Relaxed structures: TaC

A uniaxial stress strained TaC along [110]. Positive strain is tensile. The atoms and the rest of the lattice relaxed, so that the only stress is the imposed one.

TaC (Fm-3m), relaxed in BLYP (VASP):
{"group": "Fm-3m", "cell": {"a": 4.532}, "sites": [["C", "4b", 0, 0, 0.5], ["Ta", "4a", 0, 0, 0]]}

TaC (Fm-3m), relaxed in r2SCAN+rVV10 (VASP):
{"group": "Fm-3m", "cell": {"a": 4.462}, "sites": [["C", "4b", 0, 0, 0.5], ["Ta", "4a", 0, 0, 0]]}

TaC (Fm-3m), -0.8% uniaxial strain along [110], relaxed in r2SCAN (our DFT code):
{"group": "Immm", "cell": {"a": 3.13, "b": 3.164, "c": 4.465}, "sites": [["C", "2c", 0, 0, 0.5], ["Ta", "2a", 0, 0, 0]]}

TaC (Fm-3m), -0.8% uniaxial strain along [110], relaxed in PBEsol (Quantum ESPRESSO):
{"group": "Immm", "cell": {"a": 3.114, "b": 3.149, "c": 4.441}, "sites": [["C", "2c", 0, 0, 0.5], ["Ta", "2a", 0, 0, 0]]}

TaC (Fm-3m), -0.8% uniaxial strain along [110], relaxed in BLYP (VASP):
{"group": "Immm", "cell": {"a": 3.179, "b": 3.214, "c": 4.536}, "sites": [["C", "2c", 0, 0, 0.5], ["Ta", "2a", 0, 0, 0]]}

TaC (Fm-3m), -0.8% uniaxial strain along [110], relaxed in HSE06 (our DFT code):
{"group": "Immm", "cell": {"a": 3.121, "b": 3.154, "c": 4.455}, "sites": [["C", "2c", 0, 0, 0.5], ["Ta", "2a", 0, 0, 0]]}

TaC (Fm-3m), +0.8% uniaxial strain along [110], relaxed in r2SCAN (our DFT code):
{"group": "Immm", "cell": {"a": 3.146, "b": 3.18, "c": 4.459}, "sites": [["C", "2c", 0, 0, 0.5], ["Ta", "2a", 0, 0, 0]]}

TaC (Fm-3m), +0.8% uniaxial strain along [110], relaxed in PBEsol (Quantum ESPRESSO):
{"group": "Immm", "cell": {"a": 3.129, "b": 3.164, "c": 4.436}, "sites": [["C", "2c", 0, 0, 0.5], ["Ta", "2a", 0, 0, 0]]}

TaC (Fm-3m), +0.8% uniaxial strain along [110], relaxed in BLYP (VASP):
{"group": "Immm", "cell": {"a": 3.196, "b": 3.23, "c": 4.529}, "sites": [["C", "2c", 0, 0, 0.5], ["Ta", "2a", 0, 0, 0]]}

TaC (Fm-3m), +0.8% uniaxial strain along [110], relaxed in HSE06 (our DFT code):
{"group": "Immm", "cell": {"a": 3.138, "b": 3.171, "c": 4.443}, "sites": [["C", "2c", 0, 0, 0.5], ["Ta", "2a", 0, 0, 0]]}

TaC (Fm-3m), +1.6% uniaxial strain along [110], relaxed in r2SCAN (our DFT code):
{"group": "Immm", "cell": {"a": 3.137, "b": 3.205, "c": 4.455}, "sites": [["C", "2c", 0, 0, 0.5], ["Ta", "2a", 0, 0, 0]]}

TaC (Fm-3m), +1.6% uniaxial strain along [110], relaxed in PBEsol (Quantum ESPRESSO):
{"group": "Immm", "cell": {"a": 3.119, "b": 3.189, "c": 4.433}, "sites": [["C", "2c", 0, 0, 0.5], ["Ta", "2a", 0, 0, 0]]}

TaC (Fm-3m), +1.6% uniaxial strain along [110], relaxed in BLYP (VASP):
{"group": "Immm", "cell": {"a": 3.187, "b": 3.256, "c": 4.525}, "sites": [["C", "2c", 0, 0, 0.5], ["Ta", "2a", 0, 0, 0]]}

TaC (Fm-3m), +1.6% uniaxial strain along [110], relaxed in r2SCAN+rVV10 (VASP):
{"group": "Immm", "cell": {"a": 3.137, "b": 3.206, "c": 4.456}, "sites": [["C", "2c", 0, 0, 0.5], ["Ta", "2a", 0, 0, 0]]}

TaC (Fm-3m), +1.6% uniaxial strain along [110], relaxed in HSE06 (our DFT code):
{"group": "Immm", "cell": {"a": 3.129, "b": 3.196, "c": 4.438}, "sites": [["C", "2c", 0, 0, 0.5], ["Ta", "2a", 0, 0, 0]]}

TaC (Fm-3m), +1.6% uniaxial strain along [110], other dimensions held, relaxed in r2SCAN (our DFT code):
{"group": "Immm", "cell": {"a": 3.155, "b": 3.205, "c": 4.462}, "sites": [["C", "2c", 0, 0, 0.5], ["Ta", "2a", 0, 0, 0]]}

TaC (Fm-3m), +1.6% uniaxial strain along [110], other dimensions held, relaxed in PBEsol (Quantum ESPRESSO):
{"group": "Immm", "cell": {"a": 3.139, "b": 3.189, "c": 4.439}, "sites": [["C", "2c", 0, 0, 0.5], ["Ta", "2a", 0, 0, 0]]}

TaC (Fm-3m), +1.6% uniaxial strain along [110], other dimensions held, relaxed in BLYP (VASP):
{"group": "Immm", "cell": {"a": 3.205, "b": 3.256, "c": 4.532}, "sites": [["C", "2c", 0, 0, 0.5], ["Ta", "2a", 0, 0, 0]]}

TaC (Fm-3m), +1.6% uniaxial strain along [110], other dimensions held, relaxed in HSE06 (our DFT code):
{"group": "Immm", "cell": {"a": 3.146, "b": 3.196, "c": 4.449}, "sites": [["C", "2c", 0, 0, 0.5], ["Ta", "2a", 0, 0, 0]]}
